La3Ir8Ag (R3m)

The starting structure is that of LaIr3 (R-3m), with 1/9 of the Ir replaced by Ag in one ordered arrangement.

Method
The geometry is from PBEsol (420 eV cutoff) under symmetry constraints. Values from the machine-learned potential PET-MAD-S 1.6 follow a separate relaxation.

Computing times, on virtual CPUs of a shared Intel Xeon (Granite Rapids) server
Method | k-points | One run
PBEsol | 6×6×6 | 4.3 min on 1 CPU
r2SCAN+D3(BJ)+SOC | 6×6×6 | 18 min on 2 CPUs
PET-MAD-S 1.6 | n/a | under 1 s on 1 CPU
One run is the wall time to compute the 12-atom cell from scratch, at fixed geometry with those k-points, plus any analysis of its bands, orbitals and charges, which differs between methods.

The density of states is a broadened average over interpolated bands, and can be 20% or more from the value at the Fermi level itself. The k-mesh alone can make changes of about 3% in the density of states, so its trend here is hardly resolved.

Structure
Trigonal, R3m (No. 160, hexagonal axes), with a = 5.358 Å, c = 26.378 Å
Ag 3a (0, 0, 0.3334)
La 3a (0, 0, 0.8586), 3a (0, 0, 0.1394), 3a (0, 0, 0.9996)
Ir 9b (0.1667, 0.3335, 0.2507), 9b (0.5005, 0.0011, 0.0829), 3a (0, 0, 0.6675), 3a (0, 0, 0.5010)

Properties
Method | Formation energy (eV/atom) | Volume per atom (Å³) | Bulk modulus (GPa) | Density of states within 0.4 eV of E_F (states/eV per atom)
PBEsol | −0.450 | 18.22 | n/a | 0.76
PET-MAD-S 1.6 | −0.521 | 18.68 | 169 | n/a

It has no band gap in PBEsol, and the states at the Fermi level are mainly Ir d.

Stability
At 0 K, PET-MAD-S 1.6 finds no imaginary vibration in a supercell of 48 atoms.